MgZn3Se3Te (Pmm2)

MgZn3Se3Te was derived from CdZn3Se3Te (Pmm2; itself made from ZnSe by substitution) by replacing Cd by Mg.

How was it computed?
HSE06: hybrid DFT (our DFT code), gave the structure
r2SCAN: meta-GGA DFT (our DFT code), relaxed for itself
AM05+U: plane-wave DFT (VASP; U = 7.5 eV on Zn d), at the HSE06 geometry
PET-OMAD-S: machine-learned potential, relaxed for itself

Computing times, on virtual CPUs of a shared AMD EPYC server
Method | k-points | One run
HSE06 (our DFT code) | 5×5×2 | 66 s on 2 CPUs
r2SCAN (our DFT code) | 6×6×2 | 51 s on 1 CPU
AM05+U (VASP) | 6×6×2 | not given
r2SCAN+rVV10 (VASP) | 6×6×2 | not given
MN15-L (VASP) | 6×6×2 | not given
HISS (our DFT code) | 5×5×2 | 67 s on 2 CPUs
PET-OMAD-S | n/a | under 1 s on 1 CPU
One run is the wall time to compute the 8-atom cell from scratch, at fixed geometry with those k-points, plus any analysis of its bands, orbitals and charges, which differs between methods. Semilocal runs correct the energies, forces and stresses of HSE06 (our DFT code) and HISS (our DFT code) for a coarse k-mesh, and a single run's time leaves them out.

Spin-orbit coupling is left out of the properties listed below, though the crystal holds Te. The HSE06 k-mesh is coarse, which can put its gap about 0.05 eV off.

What does the calculation predict?
Band gap (eV): HSE06 gives 2.17, r2SCAN gives 1.77, AM05+U gives 1.42
Formation energy (eV/atom): HSE06 gives −0.926, r2SCAN gives −0.910, PET-OMAD-S gives −0.722
Volume per atom (Å³): HSE06 gives 25.38, r2SCAN gives 25.04, PET-OMAD-S gives 24.69
Bulk modulus (GPa): PET-OMAD-S gives 54
Harmonic-mean electron mass (m_e): r2SCAN gives 0.145, AM05+U gives 0.127
Harmonic-mean hole mass (m_e): r2SCAN gives 0.35
Shear modulus (GPa): PET-OMAD-S gives 22

In HSE06 the gap is direct.

What is known of its stability?
At 0 K, HSE06 finds no imaginary vibration at the zone centre.

Where are the atoms?
The crystal is orthorhombic (Pmm2). Its primitive cell in extended XYZ format, in Å:
8
Lattice="0 4.1588 0 4.1602 0 0 0 0 -11.7369" pbc="T T T"
Zn 0 0 -0.009
Zn 2.08 2.079 -2.766
Zn 0 0 -5.966
Se 0 2.079 -1.386
Se 0 2.079 -7.351
Se 2.08 0 -10.372
Mg 2.08 2.079 -8.863
Te 2.08 0 -4.366

Mg has 4 Se at 2.57 Å.